Relaxed structures: MgCdHg2Te4

In MgCdHg2Te4, every Te atom was replaced by S or Se. Each began in the structure of MgCdHg2Te4, and the atoms and the lattice relaxed within its symmetry.

MgCdHg2Te4 (R3m), relaxed in PBEsol (VASP):
{"group": "R3m", "cell": {"a": 4.6, "c": 44.816}, "sites": [["Cd", "3a", 0, 0, 0.9995], ["Hg", "3a", 0, 0, 0.5005], ["Hg", "3a", 0, 0, 0.7501], ["Mg", "3a", 0, 0, 0.2506], ["Te", "3a", 0, 0, 0.1882], ["Te", "3a", 0, 0, 0.4377], ["Te", "3a", 0, 0, 0.687], ["Te", "3a", 0, 0, 0.9365]]}

MgCdHg2S4 (R3m), relaxed in PBEsol (VASP):
{"group": "R3m", "cell": {"a": 4.121, "c": 40.117}, "sites": [["Cd", "3a", 0, 0, 0.0017], ["Hg", "3a", 0, 0, 0.2504], ["Hg", "3a", 0, 0, 0.4984], ["Mg", "3a", 0, 0, 0.749], ["S", "3a", 0, 0, 0.0649], ["S", "3a", 0, 0, 0.3139], ["S", "3a", 0, 0, 0.5617], ["S", "3a", 0, 0, 0.81]]}

MgCdHg2S4 (R3m), relaxed in HSE06 (VASP):
{"group": "R3m", "cell": {"a": 4.145, "c": 40.454}, "sites": [["Cd", "3a", 0, 0, 0.0018], ["Hg", "3a", 0, 0, 0.2504], ["Hg", "3a", 0, 0, 0.4983], ["Mg", "3a", 0, 0, 0.7492], ["S", "3a", 0, 0, 0.0651], ["S", "3a", 0, 0, 0.3138], ["S", "3a", 0, 0, 0.5616], ["S", "3a", 0, 0, 0.8098]]}

MgCdHg2Se4 (R3m), relaxed in PBEsol (VASP):
{"group": "R3m", "cell": {"a": 4.31, "c": 41.928}, "sites": [["Cd", "3a", 0, 0, 0.9985], ["Hg", "3a", 0, 0, 0.5014], ["Hg", "3a", 0, 0, 0.7497], ["Mg", "3a", 0, 0, 0.2511], ["Se", "3a", 0, 0, 0.1896], ["Se", "3a", 0, 0, 0.4381], ["Se", "3a", 0, 0, 0.6862], ["Se", "3a", 0, 0, 0.9354]]}

MgCdHg2Se4 (R3m), relaxed in HSE06 (VASP):
{"group": "R3m", "cell": {"a": 4.332, "c": 42.251}, "sites": [["Cd", "3a", 0, 0, 0.9984], ["Hg", "3a", 0, 0, 0.5014], ["Hg", "3a", 0, 0, 0.7497], ["Mg", "3a", 0, 0, 0.2508], ["Se", "3a", 0, 0, 0.1898], ["Se", "3a", 0, 0, 0.4382], ["Se", "3a", 0, 0, 0.6864], ["Se", "3a", 0, 0, 0.9352]]}
